Relaxed structures: ZnTe

A uniaxial stress strained ZnTe along [111]. Positive strain is tensile. The atoms and the rest of the lattice relaxed, so that the only stress is the imposed one.

ZnTe (F-43m), -1.6% uniaxial strain along [111], relaxed in r2SCAN (our DFT code):
{"group": "R3m", "cell": {"a": 4.339, "c": 10.42}, "sites": [["Te", "3a", 0, 0, 0.5843], ["Zn", "3a", 0, 0, 0.3321]]}

ZnTe (F-43m), -1.6% uniaxial strain along [111], relaxed in PBEsol (VASP):
{"group": "R3m", "cell": {"a": 4.308, "c": 10.343}, "sites": [["Te", "3a", 0, 0, 0.5844], ["Zn", "3a", 0, 0, 0.332]]}

ZnTe (F-43m), -1.6% uniaxial strain along [111], relaxed in PBEsol+D3(BJ) (GPAW):
{"group": "R3m", "cell": {"a": 4.25, "c": 10.2}, "sites": [["Te", "3a", 0, 0, 0.5845], ["Zn", "3a", 0, 0, 0.3319]]}

ZnTe (F-43m), -1.6% uniaxial strain along [111], relaxed in LDA (SIESTA):
{"group": "R3m", "cell": {"a": 4.3, "c": 10.318}, "sites": [["Te", "3a", 0, 0, 0.5845], ["Zn", "3a", 0, 0, 0.3318]]}

ZnTe (F-43m), -0.8% uniaxial strain along [111], relaxed in r2SCAN (our DFT code):
{"group": "R3m", "cell": {"a": 4.331, "c": 10.505}, "sites": [["Te", "3a", 0, 0, 0.5837], ["Zn", "3a", 0, 0, 0.3326]]}

ZnTe (F-43m), -0.8% uniaxial strain along [111], relaxed in PBEsol (VASP):
{"group": "R3m", "cell": {"a": 4.299, "c": 10.427}, "sites": [["Te", "3a", 0, 0, 0.0829], ["Zn", "3a", 0, 0, 0.3341]]}

ZnTe (F-43m), -0.8% uniaxial strain along [111], relaxed in PBEsol+D3(BJ) (GPAW):
{"group": "R3m", "cell": {"a": 4.241, "c": 10.283}, "sites": [["Te", "3a", 0, 0, 0.5838], ["Zn", "3a", 0, 0, 0.3325]]}

ZnTe (F-43m), -0.8% uniaxial strain along [111], relaxed in LDA (SIESTA):
{"group": "R3m", "cell": {"a": 4.29, "c": 10.402}, "sites": [["Te", "3a", 0, 0, 0.2511], ["Zn", "3a", 0, 0, 0.9998]]}

ZnTe (F-43m), +0.8% uniaxial strain along [111], relaxed in r2SCAN (our DFT code):
{"group": "R3m", "cell": {"a": 4.316, "c": 10.674}, "sites": [["Te", "3a", 0, 0, 0.916], ["Zn", "3a", 0, 0, 0.667]]}

ZnTe (F-43m), +0.8% uniaxial strain along [111], relaxed in PBEsol (VASP):
{"group": "R3m", "cell": {"a": 4.283, "c": 10.595}, "sites": [["Te", "3a", 0, 0, 0.084], ["Zn", "3a", 0, 0, 0.3329]]}

ZnTe (F-43m), +0.8% uniaxial strain along [111], relaxed in PBEsol+D3(BJ) (GPAW):
{"group": "R3m", "cell": {"a": 4.224, "c": 10.449}, "sites": [["Te", "3a", 0, 0, 0.7502], ["Zn", "3a", 0, 0, 0.9989]]}

ZnTe (F-43m), +0.8% uniaxial strain along [111], relaxed in LDA (SIESTA):
{"group": "R3m", "cell": {"a": 4.272, "c": 10.57}, "sites": [["Te", "3a", 0, 0, 0.0841], ["Zn", "3a", 0, 0, 0.3329]]}

ZnTe (F-43m), +1.6% uniaxial strain along [111], relaxed in r2SCAN (our DFT code):
{"group": "R3m", "cell": {"a": 4.308, "c": 10.759}, "sites": [["Te", "3a", 0, 0, 0.9155], ["Zn", "3a", 0, 0, 0.6675]]}

ZnTe (F-43m), +1.6% uniaxial strain along [111], relaxed in PBEsol (VASP):
{"group": "R3m", "cell": {"a": 4.275, "c": 10.679}, "sites": [["Te", "3a", 0, 0, 0.9155], ["Zn", "3a", 0, 0, 0.6676]]}

ZnTe (F-43m), +1.6% uniaxial strain along [111], relaxed in PBEsol+D3(BJ) (GPAW):
{"group": "R3m", "cell": {"a": 4.216, "c": 10.532}, "sites": [["Te", "3a", 0, 0, 0.2493], ["Zn", "3a", 0, 0, 0.0016]]}

ZnTe (F-43m), +1.6% uniaxial strain along [111], relaxed in LDA (SIESTA):
{"group": "R3m", "cell": {"a": 4.263, "c": 10.654}, "sites": [["Te", "3a", 0, 0, 0.7508], ["Zn", "3a", 0, 0, 0.9983]]}

ZnTe (F-43m), +1.6% uniaxial strain along [111], other dimensions held, relaxed in r2SCAN (our DFT code):
{"group": "R3m", "cell": {"a": 4.323, "c": 10.759}, "sites": [["Te", "3a", 0, 0, 0.5824], ["Zn", "3a", 0, 0, 0.334]]}

ZnTe (F-43m), +1.6% uniaxial strain along [111], other dimensions held, relaxed in PBEsol (VASP):
{"group": "R3m", "cell": {"a": 4.291, "c": 10.679}, "sites": [["Te", "3a", 0, 0, 0.4177], ["Zn", "3a", 0, 0, 0.666]]}

ZnTe (F-43m), +1.6% uniaxial strain along [111], other dimensions held, relaxed in PBEsol+D3(BJ) (GPAW):
{"group": "R3m", "cell": {"a": 4.232, "c": 10.532}, "sites": [["Te", "3a", 0, 0, 0.9156], ["Zn", "3a", 0, 0, 0.6674]]}

ZnTe (F-43m), +1.6% uniaxial strain along [111], other dimensions held, relaxed in LDA (SIESTA):
{"group": "R3m", "cell": {"a": 4.281, "c": 10.654}, "sites": [["Te", "3a", 0, 0, 0.5822], ["Zn", "3a", 0, 0, 0.3341]]}
